Relaxed structures: Y4IrTe3

One point defect at a time was put into Y4IrTe3: Y vacancy (next to 1 Ir and 5 Te); Y-on-Te antisite (site 1 of 2). The perfect cell has 32 atoms. Its lattice was held, and the atoms relaxed.

A neutral Y vacancy (next to 1 Ir and 5 Te) in Y4IrTe3 (Cmmm), 32-atom cell, relaxed in r2SCAN:
{"group": "Imm2", "cell": {"a": 8.851, "b": 16.86, "c": 12.3}, "sites": [["Ir", "2a", 0, 0, 0.4998], ["Ir", "2b", 0, 0.5, 0.5014], ["Ir", "4d", 0, 0.2513, 0.5008], ["Te", "2a", 0, 0, 0.9807], ["Te", "2b", 0, 0.5, 0.003], ["Te", "4d", 0, 0.2497, 0.001], ["Te", "8e", 0.2417, 0.1201, 0.252], ["Te", "8e", 0.2489, 0.1266, 0.7496], ["Y", "2a", 0, 0, 0.7148], ["Y", "2b", 0, 0.5, 0.2749], ["Y", "2b", 0, 0.5, 0.7316], ["Y", "4d", 0, 0.2474, 0.2756], ["Y", "4d", 0, 0.2564, 0.7265], ["Y", "8e", 0.2129, 0.1282, 0.5002], ["Y", "8e", 0.2154, 0.3777, 0.5021]]}

A neutral Y vacancy (next to 1 Ir and 5 Te) in Y4IrTe3 (Cmmm), 32-atom cell, relaxed in PBEsol:
{"group": "Imm2", "cell": {"a": 8.732, "b": 16.622, "c": 12.101}, "sites": [["Ir", "2a", 0, 0, 0.4927], ["Ir", "2b", 0, 0.5, 0.501], ["Ir", "4d", 0, 0.2521, 0.5018], ["Te", "2a", 0, 0, 0.9806], ["Te", "2b", 0, 0.5, 0.0032], ["Te", "4d", 0, 0.2502, 0.0012], ["Te", "8e", 0.2374, 0.1179, 0.252], ["Te", "8e", 0.2477, 0.1267, 0.7503], ["Y", "2a", 0, 0, 0.7134], ["Y", "2b", 0, 0.5, 0.2729], ["Y", "2b", 0, 0.5, 0.7313], ["Y", "4d", 0, 0.2484, 0.2737], ["Y", "4d", 0, 0.2578, 0.73], ["Y", "8e", 0.2136, 0.1275, 0.5004], ["Y", "8e", 0.2189, 0.3772, 0.5025]]}

A neutral Y-on-Te antisite (site 1 of 2) in Y4IrTe3 (Cmmm), 32-atom cell, relaxed in r2SCAN:
{"group": "Immm", "cell": {"a": 8.851, "b": 12.3, "c": 16.86}, "sites": [["Ir", "2b", 0, 0.5, 0.5], ["Ir", "2d", 0, 0.5, 0], ["Ir", "4j", 0, 0.5, 0.2622], ["Te", "2a", 0, 0, 0], ["Te", "4i", 0, 0, 0.2554], ["Te", "16o", 0.25, 0.2535, 0.1233], ["Y", "2c", 0, 0, 0.5], ["Y", "4g", 0, 0.2912, 0], ["Y", "4h", 0, 0.2912, 0.5], ["Y", "8l", 0, 0.2679, 0.2529], ["Y", "8m", 0.1934, 0.5, 0.1417], ["Y", "8m", 0.2222, 0.5, 0.3767]]}

A neutral Y-on-Te antisite (site 1 of 2) in Y4IrTe3 (Cmmm), 32-atom cell, relaxed in PBEsol:
{"group": "Immm", "cell": {"a": 8.732, "b": 12.101, "c": 16.622}, "sites": [["Ir", "2b", 0, 0.5, 0.5], ["Ir", "2d", 0, 0.5, 0], ["Ir", "4j", 0, 0.5, 0.2618], ["Te", "2a", 0, 0, 0], ["Te", "4i", 0, 0, 0.2546], ["Te", "16o", 0.2485, 0.2465, 0.3767], ["Y", "2c", 0, 0, 0.5], ["Y", "4g", 0, 0.2845, 0], ["Y", "4h", 0, 0.2884, 0.5], ["Y", "8l", 0, 0.2663, 0.2516], ["Y", "8m", 0.1952, 0.5, 0.1398], ["Y", "8m", 0.2246, 0.5, 0.3765]]}
